Relaxed structures: TiIrSi

One point defect at a time was put into TiIrSi: Si vacancy; Ti-on-Ir antisite. The perfect cell has 24 atoms. Its lattice was held, and the atoms relaxed.

A neutral Si vacancy in TiIrSi (Pnma), 24-atom cell, relaxed in r2SCAN:
23
Lattice="-6.2577 3.8508 0 6.2577 3.8508 0 0 -3.8508 -7.1987" pbc="T T T"
Ir -2.127 0.963 -6.758
Ir 4.108 0.963 -6.762
Si -4.518 0.963 -6.284
Si 1.722 0.963 -6.296
Ti -0.264 -0.681 -5.793
Ti -0.264 2.606 -5.793
Ti -3.203 2.881 -4.896
Ti 3.055 2.895 -4.896
Si 4.928 0.963 -4.523
Ir 0.966 0.963 -4.022
Ir 1.043 4.813 -4.048
Ir -1.04 -0.902 -3.167
Ir -1.04 2.827 -3.167
Si -4.833 2.877 -2.72
Si 1.424 2.9 -2.72
Ti -2.817 0.963 -2.404
Ti 3.249 0.963 -2.328
Ti 0.15 0.963 -1.332
Ti 0.158 4.813 -1.32
Si -1.741 2.887 -0.887
Si 4.517 2.89 -0.887
Ir -4.147 2.888 -0.442
Ir 2.111 2.888 -0.442

A neutral Si vacancy in TiIrSi (Pnma), 24-atom cell, relaxed in PBEsol:
23
Lattice="-6.2082 3.8418 0 6.2082 3.8418 0 0 -3.8418 -7.1814" pbc="T T T"
Ir -2.122 0.96 -6.738
Ir 4.083 0.96 -6.749
Si -4.52 0.96 -6.277
Si 1.712 0.96 -6.265
Ti -0.246 -0.704 -5.792
Ti -0.246 2.625 -5.792
Ti -3.171 2.846 -4.879
Ti 3.037 2.917 -4.879
Si 4.867 0.96 -4.505
Ir 0.935 0.96 -4.013
Ir 1.029 4.802 -4.026
Ir -1.03 -0.886 -3.178
Ir -1.03 2.807 -3.178
Si -4.783 2.876 -2.708
Si 1.425 2.887 -2.708
Ti -2.811 0.96 -2.386
Ti 3.215 0.96 -2.322
Ti 0.142 0.96 -1.323
Ti 0.152 4.802 -1.324
Si -1.71 2.885 -0.89
Si 4.498 2.878 -0.89
Ir -4.107 2.876 -0.435
Ir 2.101 2.887 -0.435

A neutral Ti-on-Ir antisite in TiIrSi (Pnma), 24-atom cell, relaxed in r2SCAN:
24
Lattice="-6.2577 3.8508 0 6.2577 3.8508 0 0 -3.8508 -7.1987" pbc="T T T"
Ti -2.206 0.963 -6.785
Ir 4.133 0.963 -6.748
Si 1.701 0.963 -6.342
Si -4.663 0.963 -6.249
Ti -0.171 -0.885 -5.894
Ti -0.171 2.81 -5.894
Ti -3.282 2.853 -4.878
Ti 2.976 2.924 -4.878
Si -1.426 0.963 -4.464
Si 4.863 0.963 -4.519
Ir 1.052 0.963 -4.016
Ir 0.951 4.813 -3.991
Ir -0.957 -0.96 -3.177
Ir -0.957 2.885 -3.177
Si -4.819 2.866 -2.679
Si 1.439 2.91 -2.679
Ti 3.327 0.963 -2.381
Ti -3.002 0.963 -2.282
Ti 0.223 0.963 -1.313
Ti 0.017 4.813 -1.288
Si -1.692 2.845 -0.954
Si 4.566 2.931 -0.954
Ir -4.079 2.919 -0.421
Ir 2.179 2.858 -0.421

A neutral Ti-on-Ir antisite in TiIrSi (Pnma), 24-atom cell, relaxed in PBEsol:
24
Lattice="-6.2082 3.8418 0 6.2082 3.8418 0 0 -3.8418 -7.1814" pbc="T T T"
Ti -2.197 0.96 -6.775
Ir 4.1 0.96 -6.741
Si 1.682 0.96 -6.319
Si -4.645 0.96 -6.238
Ti -0.169 -0.883 -5.878
Ti -0.169 2.804 -5.878
Ti -3.262 2.847 -4.868
Ti 2.946 2.916 -4.868
Si -1.43 0.96 -4.457
Si 4.812 0.96 -4.513
Ir 1.034 0.96 -4.004
Ir 0.949 4.802 -3.973
Ir -0.948 -0.959 -3.179
Ir -0.948 2.88 -3.179
Si -4.769 2.865 -2.666
Si 1.439 2.898 -2.666
Ti 3.3 0.96 -2.379
Ti -2.974 0.96 -2.269
Ti 0.211 0.96 -1.312
Ti 0.032 4.802 -1.289
Si -1.663 2.846 -0.951
Si 4.545 2.916 -0.951
Ir -4.043 2.91 -0.412
Ir 2.166 2.852 -0.412
